Relaxed structures: TaNb4N5

In TaNb4N5, every N atom was replaced by C or P. Each began in the structure of TaNb4N5, and the atoms and the lattice relaxed within its symmetry.

TaNb4C5 (P-6m2), held on the lattice of TaNb4N5, relaxed in PBEsol (VASP):
{"group": "P-6m2", "cell": {"a": 2.932, "c": 14.299}, "sites": [["C", "1c", "1/3", "2/3", 0], ["C", "2h", "1/3", "2/3", 0.1999], ["C", "2h", "1/3", "2/3", 0.4001], ["Nb", "2i", "2/3", "1/3", 0.1], ["Nb", "2i", "2/3", "1/3", 0.2999], ["Ta", "1f", "2/3", "1/3", 0.5]]}
